Relaxed structures: Co2Ni2GeSi

In Co2Ni2GeSi, every Si atom was replaced by Ti or Pb. Each began in the structure of Co2Ni2GeSi, and the atoms and the lattice relaxed within its symmetry.

Co2Ni2GeSi (P4mm), spin-polarized, relaxed in SOGGA (VASP):
{"group": "P4mm", "cell": {"a": 3.372, "c": 5.922}, "sites": [["Co", "1a", 0, 0, 0.3366], ["Co", "1b", 0.5, 0.5, 0.6324], ["Ge", "1a", 0, 0, 0.72], ["Ni", "2c", 0, 0.5, 0.9992], ["Si", "1b", 0.5, 0.5, 0.2603]]}

Co2Ni2GeTi (P4mm), unstable to distortion according to a learned potential, relaxed in r2SCAN (our DFT code) (doubtful: it relaxed to a cell whose proportions differ from the given one's by over 8%):
{"group": "P4mm", "cell": {"a": 3.353, "c": 6.457}, "sites": [["Co", "1a", 0, 0, 0.2527], ["Co", "1b", 0.5, 0.5, 0.7271], ["Ge", "1a", 0, 0, 0.6218], ["Ni", "2c", 0, 0.5, 0.9949], ["Ti", "1b", 0.5, 0.5, 0.3562]]}

Co2Ni2GePb (P4mm), spin-polarized, unstable to distortion according to a learned potential, relaxed in SOGGA (VASP):
{"group": "P4mm", "cell": {"a": 3.531, "c": 6.403}, "sites": [["Co", "1a", 0, 0, 0.3686], ["Co", "1b", 0.5, 0.5, 0.6698], ["Ge", "1a", 0, 0, 0.7192], ["Ni", "2c", 0, 0.5, 0.9622], ["Pb", "1b", 0.5, 0.5, 0.2656]]}

Co2Ni2GePb (P4mm), spin-polarized, unstable to distortion according to a learned potential, relaxed in r2SCAN (our DFT code):
{"group": "P4mm", "cell": {"a": 3.589, "c": 6.451}, "sites": [["Co", "1a", 0, 0, 0.3704], ["Co", "1b", 0.5, 0.5, 0.6734], ["Ge", "1a", 0, 0, 0.7206], ["Ni", "2c", 0, 0.5, 0.9598], ["Pb", "1b", 0.5, 0.5, 0.2635]]}
